Relaxed structures: MgZn2O3

In MgZn2O3, a fraction x of the Zn atoms was replaced by Cd. Every composition used one cell of 12 atoms with 4 of these sites, and the atoms and the lattice relaxed.

Mg2Zn3CdO6 (Cm), relaxed in PBEsol (VASP):
{"group": "Cm", "cell": {"a": 12.05, "b": 3.302, "c": 7.809, "beta": 104.64}, "sites": [["Cd", "2a", 0.444, 0, 0.8908], ["Mg", "2a", 0.2206, 0.5, 0.95], ["Mg", "2a", 0.2758, 0.5, 0.547], ["O", "2a", 0.1056, 0.5, 0.0892], ["O", "2a", 0.1563, 0.5, 0.6857], ["O", "2a", 0.2619, 0, 0.4076], ["O", "2a", 0.3075, 0, 0.0274], ["O", "2a", 0.4287, 0.5, 0.7074], ["O", "2a", 0.4839, 0.5, 0.3463], ["Zn", "2a", 0.0616, 0, 0.6055], ["Zn", "2a", 0.1134, 0, 0.2293], ["Zn", "2a", 0.3877, 0, 0.2833]]}

MgZnCdO3 (Cm), relaxed in PBEsol (VASP):
{"group": "Cm", "cell": {"a": 12.293, "b": 3.36, "c": 7.885, "beta": 103.77}, "sites": [["Cd", "2a", 0.0562, 0, 0.6215], ["Cd", "2a", 0.1113, 0, 0.2187], ["Mg", "2a", 0.232, 0.5, 0.9416], ["Mg", "2a", 0.285, 0.5, 0.5564], ["O", "2a", 0.0961, 0.5, 0.0378], ["O", "2a", 0.1693, 0.5, 0.6887], ["O", "2a", 0.2703, 0, 0.4188], ["O", "2a", 0.3169, 0, 0.0203], ["O", "2a", 0.4182, 0.5, 0.755], ["O", "2a", 0.4678, 0.5, 0.3417], ["Zn", "2a", 0.3823, 0, 0.2739], ["Zn", "2a", 0.4414, 0, 0.8953]]}

Mg2ZnCd3O6 (Cm), relaxed in PBEsol (VASP):
{"group": "Cm", "cell": {"a": 12.623, "b": 3.4, "c": 8.025, "beta": 104.19}, "sites": [["Cd", "2a", 0.0611, 0, 0.6098], ["Cd", "2a", 0.3848, 0, 0.282], ["Cd", "2a", 0.4451, 0, 0.897], ["Mg", "2a", 0.2222, 0.5, 0.9488], ["Mg", "2a", 0.2727, 0.5, 0.5553], ["O", "2a", 0.1074, 0.5, 0.0822], ["O", "2a", 0.1671, 0.5, 0.6992], ["O", "2a", 0.2519, 0, 0.4172], ["O", "2a", 0.302, 0, 0.0091], ["O", "2a", 0.4179, 0.5, 0.7177], ["O", "2a", 0.4957, 0.5, 0.3309], ["Zn", "2a", 0.119, 0, 0.2203]]}

MgCd2O3 (Cm), relaxed in PBEsol (VASP):
{"group": "Cm", "cell": {"a": 12.726, "b": 3.469, "c": 8.219, "beta": 103.76}, "sites": [["Cd", "2a", 0.0642, 0, 0.6168], ["Cd", "2a", 0.1185, 0, 0.2201], ["Cd", "2a", 0.3818, 0, 0.2787], ["Cd", "2a", 0.4402, 0, 0.8884], ["Mg", "2a", 0.2236, 0.5, 0.9408], ["Mg", "2a", 0.2785, 0.5, 0.5609], ["O", "2a", 0.1026, 0.5, 0.0539], ["O", "2a", 0.1691, 0.5, 0.6963], ["O", "2a", 0.2611, 0, 0.4341], ["O", "2a", 0.3013, 0, 0.0096], ["O", "2a", 0.4202, 0.5, 0.722], ["O", "2a", 0.4859, 0.5, 0.3479]]}
